Relaxed structures: InGaNSb

Films of InGaNSb with (11-20) faces were cut to different thicknesses. Each has the bulk's composition, and bare surfaces. Indices refer to the conventional cell of the ordered crystal (P3m1). The in-plane lattice was held at the bulk's, and all atoms relaxed.

InGaNSb (P3m1), relaxed in PBEsol (VASP):
{"group": "P3m1", "cell": {"a": 3.875, "c": 6.588}, "sites": [["Ga", "1a", 0, 0, 0.0713], ["In", "1b", "1/3", "2/3", 0.4443], ["N", "1a", 0, 0, 0.3648], ["Sb", "1b", "1/3", "2/3", 0.8796]]}

The (11-20) surface of InGaNSb (P3m1), 3.9 Å film, relaxed in PBEsol (VASP):
8
Lattice="6.5875 0 0 0 6.7119 0 0 0 14.9376" pbc="T T F"
Sb 0.809 3.633 5.838
In 3.302 3.637 7.025
N 4.406 1.96 7.475
Ga 6.239 1.957 7.471
N 4.406 5.316 7.462
Ga 6.239 5.313 7.466
In 3.302 0.281 7.913
Sb 0.809 0.277 9.1

The (11-20) surface of InGaNSb (P3m1), 5.8 Å film, relaxed in PBEsol (VASP):
12
Lattice="6.5875 0 0 0 6.7119 0 0 0 16.8751" pbc="T T F"
Sb 0.703 3.071 5.984
Ga 6.193 5.308 6.72
N 4.357 5.511 6.802
In 3.306 3.703 6.887
Sb 0.878 0.127 8.438
In 3.784 0.13 8.438
N 4.26 2.331 8.438
Ga 6.23 2.499 8.438
In 3.306 3.703 9.988
N 4.357 5.511 10.073
Ga 6.193 5.308 10.156
Sb 0.703 3.071 10.891

The (11-20) surface of InGaNSb (P3m1), 7.8 Å film, relaxed in PBEsol (VASP):
16
Lattice="6.5875 0 0 0 6.7119 0 0 0 18.8127" pbc="T T F"
Sb 0.705 3.191 5.739
Ga 6.187 5.215 6.923
In 3.164 3.646 7.05
N 4.358 5.376 7.134
Ga 6.218 2.411 8.092
N 4.275 2.29 8.364
In 3.766 0.13 8.544
Sb 0.839 0.114 8.569
Sb 0.839 3.47 10.243
In 3.766 3.486 10.269
N 4.275 5.646 10.449
Ga 6.218 5.767 10.721
N 4.358 2.02 11.679
In 3.164 0.29 11.763
Ga 6.187 1.859 11.89
Sb 0.705 6.547 13.074
